Relaxed structures: Lu2Ni2In

The outermost plane of Lu on both faces of a (100) film of Lu2Ni2In was replaced by Sc, Y or La. The film has 10 atoms in its cell. They relaxed, at the in-plane lattice that an earlier step gave it.

A (100) film of Lu2Ni2In, about 7 Å thick, relaxed in PBEsol (our DFT code):
10
Lattice="7.1933 0 0 0 3.502 0 0 0 19.0951" pbc="T T F"
Lu 4.659 0 6.589
Ni 2.633 1.751 7.01
In 0.07 1.751 7.686
Ni 4.598 1.751 8.513
Lu 2.427 0 9.025
Lu 6.023 0 10.07
Ni 1.002 1.751 10.582
In 3.667 1.751 11.409
Ni 6.229 1.751 12.085
Lu 1.062 0 12.506

A (100) film of Lu2Ni2In, about 7 Å thick, relaxed in BEEF-vdW (VASP):
10
Lattice="7.1933 0 0 0 3.502 0 0 0 19.0951" pbc="T T F"
Lu 4.66 0 6.417
Ni 2.62 1.751 6.855
In 0.054 1.751 7.573
Ni 4.605 1.751 8.447
Lu 2.447 0 8.989
Lu 6.044 0 10.106
Ni 1.008 1.751 10.648
In 3.651 1.751 11.522
Ni 6.217 1.751 12.24
Lu 1.064 0 12.678

A (100) film of Lu2Ni2In, about 7 Å thick, with Sc for the outermost Lu, relaxed in PBEsol (our DFT code):
10
Lattice="7.1933 0 0 0 3.502 0 0 0 18.9186" pbc="T T F"
Sc 4.658 0 6.686
Ni 2.666 1.751 6.93
In 0.058 1.751 7.596
Ni 4.593 1.751 8.447
Lu 2.412 0 8.941
Lu 6.009 0 9.978
Ni 0.996 1.751 10.472
In 3.655 1.751 11.323
Ni 6.263 1.751 11.989
Sc 1.061 0 12.232

A (100) film of Lu2Ni2In, about 7 Å thick, with Sc for the outermost Lu, relaxed in BEEF-vdW (VASP):
10
Lattice="7.1933 0 0 0 3.502 0 0 0 18.9186" pbc="T T F"
Sc 4.666 0 6.545
Ni 2.673 1.751 6.762
In 0.046 1.751 7.471
Ni 4.583 1.751 8.399
Lu 2.419 0 8.911
Lu 6.016 0 10.008
Ni 0.986 1.751 10.519
In 3.642 1.751 11.448
Ni 6.27 1.751 12.156
Sc 1.069 0 12.373

A (100) film of Lu2Ni2In, about 7 Å thick, with Y for the outermost Lu, relaxed in PBEsol (our DFT code):
10
Lattice="7.1933 0 0 0 3.502 0 0 0 18.9186" pbc="T T F"
Y 4.688 0 6.44
Ni 2.621 1.751 6.925
In 0.071 1.751 7.599
Ni 4.572 1.751 8.438
Lu 2.435 0 8.945
Lu 6.031 0 9.974
Ni 0.976 1.751 10.481
In 3.668 1.751 11.32
Ni 6.217 1.751 11.993
Y 1.091 0 12.479

A (100) film of Lu2Ni2In, about 7 Å thick, with Y for the outermost Lu, relaxed in BEEF-vdW (VASP):
10
Lattice="7.1933 0 0 0 3.502 0 0 0 18.9186" pbc="T T F"
Y 4.696 0 6.28
Ni 2.614 1.751 6.764
In 0.054 1.751 7.492
Ni 4.576 1.751 8.379
Lu 2.447 0 8.908
Lu 6.044 0 10.011
Ni 0.979 1.751 10.54
In 3.65 1.751 11.427
Ni 6.211 1.751 12.155
Y 1.099 0 12.639

A (100) film of Lu2Ni2In, about 7 Å thick, with Y for the outermost Lu, relaxed in optB88-vdW (CP2K):
10
Lattice="7.1933 0 0 0 3.502 0 0 0 18.9186" pbc="T T F"
Y 4.679 0 6.326
Ni 2.615 1.751 6.852
In 0.056 1.751 7.512
Ni 4.591 1.751 8.392
Lu 2.445 0 8.915
Lu 6.042 0 10.004
Ni 0.994 1.751 10.527
In 3.653 1.751 11.407
Ni 6.212 1.751 12.067
Y 1.083 0 12.593

A (100) film of Lu2Ni2In, about 7 Å thick, with La for the outermost Lu, relaxed in PBEsol (our DFT code):
10
Lattice="7.1933 0 0 0 3.502 0 0 0 18.9186" pbc="T T F"
La 4.632 0 6.239
Ni 2.599 1.751 6.928
In 0.085 1.751 7.613
Ni 4.605 1.751 8.364
Lu 2.467 0 8.975
Lu 6.063 0 9.944
Ni 1.008 1.751 10.554
In 3.681 1.751 11.306
Ni 6.195 1.751 11.991
La 1.035 0 12.68

A (100) film of Lu2Ni2In, about 7 Å thick, with La for the outermost Lu, relaxed in BEEF-vdW (VASP):
10
Lattice="7.1933 0 0 0 3.502 0 0 0 18.9186" pbc="T T F"
La 4.657 0 6.062
Ni 2.589 1.751 6.775
In 0.065 1.751 7.524
Ni 4.6 1.751 8.31
Lu 2.475 0 8.932
Lu 6.072 0 9.987
Ni 1.003 1.751 10.608
In 3.662 1.751 11.395
Ni 6.186 1.751 12.143
La 1.061 0 12.857
